Relaxed structures: Cs2ZnF5

Biaxial strain was applied to Cs2ZnF5 in the (001) plane. Positive strain is tensile. Indices refer to the conventional cell of the ordered crystal (P4/mmm). The atoms and the rest of the lattice relaxed, so that the only stress is the imposed one.

Cs2ZnF5 (P4/mmm), relaxed in MS-PBEl (VASP):
{"group": "P4/mmm", "cell": {"a": 6.605, "c": 4.25}, "sites": [["Cs", "2e", 0, 0.5, 0.5], ["F", "1b", 0, 0, 0.5], ["F", "4j", 0.2065, 0.2065, 0], ["Zn", "1a", 0, 0, 0]]}

Cs2ZnF5 (P4/mmm), -2% biaxial strain in the (001) plane, relaxed in r2SCAN (our DFT code):
{"group": "P4/mmm", "cell": {"a": 6.298, "c": 4.197}, "sites": [["Cs", "2e", 0, 0.5, 0.5], ["F", "1b", 0, 0, 0.5], ["F", "4j", 0.2117, 0.2117, 0], ["Zn", "1a", 0, 0, 0]]}

Cs2ZnF5 (P4/mmm), -2% biaxial strain in the (001) plane, relaxed in PBEsol (our DFT code):
{"group": "P4/mmm", "cell": {"a": 6.259, "c": 4.173}, "sites": [["Cs", "2e", 0, 0.5, 0.5], ["F", "1b", 0, 0, 0.5], ["F", "4j", 0.214, 0.214, 0], ["Zn", "1a", 0, 0, 0]]}

Cs2ZnF5 (P4/mmm), -2% biaxial strain in the (001) plane, relaxed in MS-PBEl (VASP):
{"group": "P4/mmm", "cell": {"a": 6.473, "c": 4.304}, "sites": [["Cs", "2e", 0, 0.5, 0.5], ["F", "1b", 0, 0, 0.5], ["F", "4j", 0.2096, 0.2096, 0], ["Zn", "1a", 0, 0, 0]]}

Cs2ZnF5 (P4/mmm), -2% biaxial strain in the (001) plane, relaxed in r2SCAN+SOC (our DFT code):
{"group": "P4/mmm", "cell": {"a": 6.298, "c": 4.196}, "sites": [["Cs", "2e", 0, 0.5, 0.5], ["F", "1b", 0, 0, 0.5], ["F", "4j", 0.2117, 0.2117, 0], ["Zn", "1a", 0, 0, 0]]}

Cs2ZnF5 (P4/mmm), -2% biaxial strain in the (001) plane, relaxed in HSE06 (our DFT code):
{"group": "P4/mmm", "cell": {"a": 6.3, "c": 4.291}, "sites": [["Cs", "2e", 0, 0.5, 0.5], ["F", "1b", 0, 0, 0.5], ["F", "4j", 0.2116, 0.2116, 0], ["Zn", "1a", 0, 0, 0]]}

Cs2ZnF5 (P4/mmm), -2% biaxial strain in the (001) plane, relaxed in LDA (SIESTA):
{"group": "P4/mmm", "cell": {"a": 5.994, "c": 4.097}, "sites": [["Cs", "2e", 0, 0.5, 0.5], ["F", "1b", 0, 0, 0.5], ["F", "4j", 0.2235, 0.2235, 0], ["Zn", "1a", 0, 0, 0]]}

Cs2ZnF5 (P4/mmm), -1% biaxial strain in the (001) plane, relaxed in r2SCAN (our DFT code):
{"group": "P4/mmm", "cell": {"a": 6.362, "c": 4.165}, "sites": [["Cs", "2e", 0, 0.5, 0.5], ["F", "1b", 0, 0, 0.5], ["F", "4j", 0.21, 0.21, 0], ["Zn", "1a", 0, 0, 0]]}

Cs2ZnF5 (P4/mmm), -1% biaxial strain in the (001) plane, relaxed in PBEsol (our DFT code):
{"group": "P4/mmm", "cell": {"a": 6.323, "c": 4.143}, "sites": [["Cs", "2e", 0, 0.5, 0.5], ["F", "1b", 0, 0, 0.5], ["F", "4j", 0.2123, 0.2123, 0], ["Zn", "1a", 0, 0, 0]]}

Cs2ZnF5 (P4/mmm), -1% biaxial strain in the (001) plane, relaxed in MS-PBEl (VASP):
{"group": "P4/mmm", "cell": {"a": 6.539, "c": 4.285}, "sites": [["Cs", "2e", 0, 0.5, 0.5], ["F", "1b", 0, 0, 0.5], ["F", "4j", 0.208, 0.208, 0], ["Zn", "1a", 0, 0, 0]]}

Cs2ZnF5 (P4/mmm), -1% biaxial strain in the (001) plane, relaxed in r2SCAN+SOC (our DFT code):
{"group": "P4/mmm", "cell": {"a": 6.362, "c": 4.164}, "sites": [["Cs", "2e", 0, 0.5, 0.5], ["F", "1b", 0, 0, 0.5], ["F", "4j", 0.21, 0.21, 0], ["Zn", "1a", 0, 0, 0]]}

Cs2ZnF5 (P4/mmm), -1% biaxial strain in the (001) plane, relaxed in HSE06 (our DFT code):
{"group": "P4/mmm", "cell": {"a": 6.365, "c": 4.265}, "sites": [["Cs", "2e", 0, 0.5, 0.5], ["F", "1b", 0, 0, 0.5], ["F", "4j", 0.2098, 0.2098, 0], ["Zn", "1a", 0, 0, 0]]}

Cs2ZnF5 (P4/mmm), -1% biaxial strain in the (001) plane, relaxed in LDA (SIESTA):
{"group": "P4/mmm", "cell": {"a": 6.056, "c": 4.068}, "sites": [["Cs", "2e", 0, 0.5, 0.5], ["F", "1b", 0, 0, 0.5], ["F", "4j", 0.2216, 0.2216, 0], ["Zn", "1a", 0, 0, 0]]}

Cs2ZnF5 (P4/mmm), +1% biaxial strain in the (001) plane, relaxed in r2SCAN (our DFT code):
{"group": "P4/mmm", "cell": {"a": 6.491, "c": 4.106}, "sites": [["Cs", "2e", 0, 0.5, 0.5], ["F", "1b", 0, 0, 0.5], ["F", "4j", 0.2069, 0.2069, 0], ["Zn", "1a", 0, 0, 0]]}

Cs2ZnF5 (P4/mmm), +1% biaxial strain in the (001) plane, relaxed in PBEsol (our DFT code):
{"group": "P4/mmm", "cell": {"a": 6.451, "c": 4.087}, "sites": [["Cs", "2e", 0, 0.5, 0.5], ["F", "1b", 0, 0, 0.5], ["F", "4j", 0.2091, 0.2091, 0], ["Zn", "1a", 0, 0, 0]]}

Cs2ZnF5 (P4/mmm), +1% biaxial strain in the (001) plane, relaxed in MS-PBEl (VASP):
{"group": "P4/mmm", "cell": {"a": 6.671, "c": 4.219}, "sites": [["Cs", "2e", 0, 0.5, 0.5], ["F", "1b", 0, 0, 0.5], ["F", "4j", 0.205, 0.205, 0], ["Zn", "1a", 0, 0, 0]]}

Cs2ZnF5 (P4/mmm), +1% biaxial strain in the (001) plane, relaxed in r2SCAN+SOC (our DFT code):
{"group": "P4/mmm", "cell": {"a": 6.49, "c": 4.105}, "sites": [["Cs", "2e", 0, 0.5, 0.5], ["F", "1b", 0, 0, 0.5], ["F", "4j", 0.2068, 0.2068, 0], ["Zn", "1a", 0, 0, 0]]}

Cs2ZnF5 (P4/mmm), +1% biaxial strain in the (001) plane, relaxed in HSE06 (our DFT code):
{"group": "P4/mmm", "cell": {"a": 6.493, "c": 4.218}, "sites": [["Cs", "2e", 0, 0.5, 0.5], ["F", "1b", 0, 0, 0.5], ["F", "4j", 0.2065, 0.2065, 0], ["Zn", "1a", 0, 0, 0]]}

Cs2ZnF5 (P4/mmm), +1% biaxial strain in the (001) plane, relaxed in LDA (SIESTA):
{"group": "P4/mmm", "cell": {"a": 6.178, "c": 4.013}, "sites": [["Cs", "2e", 0, 0.5, 0.5], ["F", "1b", 0, 0, 0.5], ["F", "4j", 0.218, 0.218, 0], ["Zn", "1a", 0, 0, 0]]}

Cs2ZnF5 (P4/mmm), +2% biaxial strain in the (001) plane, relaxed in r2SCAN (our DFT code):
{"group": "P4/mmm", "cell": {"a": 6.555, "c": 4.079}, "sites": [["Cs", "2e", 0, 0.5, 0.5], ["F", "1b", 0, 0, 0.5], ["F", "4j", 0.2053, 0.2053, 0], ["Zn", "1a", 0, 0, 0]]}

Cs2ZnF5 (P4/mmm), +2% biaxial strain in the (001) plane, relaxed in PBEsol (our DFT code):
{"group": "P4/mmm", "cell": {"a": 6.515, "c": 4.062}, "sites": [["Cs", "2e", 0, 0.5, 0.5], ["F", "1b", 0, 0, 0.5], ["F", "4j", 0.2075, 0.2075, 0], ["Zn", "1a", 0, 0, 0]]}

Cs2ZnF5 (P4/mmm), +2% biaxial strain in the (001) plane, relaxed in MS-PBEl (VASP):
{"group": "P4/mmm", "cell": {"a": 6.737, "c": 4.193}, "sites": [["Cs", "2e", 0, 0.5, 0.5], ["F", "1b", 0, 0, 0.5], ["F", "4j", 0.2034, 0.2034, 0], ["Zn", "1a", 0, 0, 0]]}

Cs2ZnF5 (P4/mmm), +2% biaxial strain in the (001) plane, relaxed in r2SCAN+SOC (our DFT code):
{"group": "P4/mmm", "cell": {"a": 6.555, "c": 4.079}, "sites": [["Cs", "2e", 0, 0.5, 0.5], ["F", "1b", 0, 0, 0.5], ["F", "4j", 0.2053, 0.2053, 0], ["Zn", "1a", 0, 0, 0]]}

Cs2ZnF5 (P4/mmm), +2% biaxial strain in the (001) plane, relaxed in HSE06 (our DFT code):
{"group": "P4/mmm", "cell": {"a": 6.557, "c": 4.197}, "sites": [["Cs", "2e", 0, 0.5, 0.5], ["F", "1b", 0, 0, 0.5], ["F", "4j", 0.2049, 0.2049, 0], ["Zn", "1a", 0, 0, 0]]}

Cs2ZnF5 (P4/mmm), +2% biaxial strain in the (001) plane, relaxed in LDA (SIESTA):
{"group": "P4/mmm", "cell": {"a": 6.239, "c": 3.988}, "sites": [["Cs", "2e", 0, 0.5, 0.5], ["F", "1b", 0, 0, 0.5], ["F", "4j", 0.2163, 0.2163, 0], ["Zn", "1a", 0, 0, 0]]}

Cs2ZnF5 (P4/mmm), +2% biaxial strain in the (001) plane, other dimensions held, relaxed in r2SCAN (our DFT code):
{"group": "P4/mmm", "cell": {"a": 6.555, "c": 4.135}, "sites": [["Cs", "2e", 0, 0.5, 0.5], ["F", "1b", 0, 0, 0.5], ["F", "4j", 0.2049, 0.2049, 0], ["Zn", "1a", 0, 0, 0]]}

Cs2ZnF5 (P4/mmm), +2% biaxial strain in the (001) plane, other dimensions held, relaxed in PBEsol (our DFT code):
{"group": "P4/mmm", "cell": {"a": 6.515, "c": 4.114}, "sites": [["Cs", "2e", 0, 0.5, 0.5], ["F", "1b", 0, 0, 0.5], ["F", "4j", 0.2071, 0.2071, 0], ["Zn", "1a", 0, 0, 0]]}

Cs2ZnF5 (P4/mmm), +2% biaxial strain in the (001) plane, other dimensions held, relaxed in MS-PBEl (VASP):
{"group": "P4/mmm", "cell": {"a": 6.737, "c": 4.25}, "sites": [["Cs", "2e", 0, 0.5, 0.5], ["F", "1b", 0, 0, 0.5], ["F", "4j", 0.203, 0.203, 0], ["Zn", "1a", 0, 0, 0]]}

Cs2ZnF5 (P4/mmm), +2% biaxial strain in the (001) plane, other dimensions held, relaxed in r2SCAN+SOC (our DFT code):
{"group": "P4/mmm", "cell": {"a": 6.555, "c": 4.134}, "sites": [["Cs", "2e", 0, 0.5, 0.5], ["F", "1b", 0, 0, 0.5], ["F", "4j", 0.2049, 0.2049, 0], ["Zn", "1a", 0, 0, 0]]}

Cs2ZnF5 (P4/mmm), +2% biaxial strain in the (001) plane, other dimensions held, relaxed in HSE06 (our DFT code):
{"group": "P4/mmm", "cell": {"a": 6.557, "c": 4.241}, "sites": [["Cs", "2e", 0, 0.5, 0.5], ["F", "1b", 0, 0, 0.5], ["F", "4j", 0.2046, 0.2046, 0], ["Zn", "1a", 0, 0, 0]]}

Cs2ZnF5 (P4/mmm), +2% biaxial strain in the (001) plane, other dimensions held, relaxed in LDA (SIESTA):
{"group": "P4/mmm", "cell": {"a": 6.239, "c": 4.04}, "sites": [["Cs", "2e", 0, 0.5, 0.5], ["F", "1b", 0, 0, 0.5], ["F", "4j", 0.2158, 0.2158, 0], ["Zn", "1a", 0, 0, 0]]}
